Computed properties of KNaLi6Pb2O8 (P1)

This crystal was built from KLi3PbO4 (P-1) by replacing 50% of the K by Na in an ordered pattern.

The geometry is from r2SCAN (our DFT code, 500 eV cutoff). Single-point runs followed with the hybrid HSE06@PBE (GPAW). Values from PBEsol (our DFT code) follow a separate relaxation.

Computing times, on virtual CPUs of a shared Intel Xeon (Granite Rapids) server
Method | k-points | One run
r2SCAN (our DFT code) | 4×4×4 | 3.8 min on 1 CPU
PBEsol (our DFT code) | 4×4×4 | 4 min on 1 CPU
r2SCAN+rVV10 (our DFT code) | 4×4×4 | 2.4 min on 1 CPU
HSE06@PBE (GPAW) | 2×2×2 | not given
One run is the wall time to compute the 18-atom cell from scratch, at fixed geometry with those k-points, plus any analysis of its bands, orbitals and charges, which differs between methods.

Spin-orbit coupling is left out of the properties listed below, though the crystal holds Pb.

The crystal is triclinic (P1). Its primitive cell in POSCAR format:
KNaLi6Pb2O8
1.0
5.9704 0.0276 -0.0042
0.2186 5.8357 -0.0731
2.1629 1.8915 6.144
Li O Na K Pb
6 8 1 1 2
Direct
0.9433 0.8812 0.9045
0.0569 0.1208 0.0949
0.3171 0.5396 0.1578
0.9331 0.8304 0.4454
0.0683 0.1682 0.5487
0.6844 0.4602 0.848
0.6352 0.6387 0.5659
0.1282 0.8303 0.6232
0.8779 0.1674 0.3675
0.3551 0.314 0.9785
0.6432 0.6959 0.0331
0.9472 0.2424 0.8349
0.0597 0.7588 0.161
0.3693 0.3487 0.4321
0.4671 0.0157 0.2615
0.5068 0.9907 0.7466
0.2523 0.4924 0.7072
0.7548 0.5046 0.289

Property | Method and value
Band gap (eV) | r2SCAN gives 2.00, HSE06@PBE gives 2.89, PBEsol gives 1.57
Formation energy (eV/atom) | r2SCAN gives −1.668, PBEsol gives −1.560
Volume per atom (Å³) | r2SCAN gives 11.94, PBEsol gives 11.96
Mean static permittivity | r2SCAN gives 11.8, PBEsol gives 12.5
Bulk modulus (GPa) | PBEsol gives 63

In r2SCAN the gap is nearly direct; the valence edge is mainly O p.

At 0 K, r2SCAN finds no imaginary vibration at the zone centre.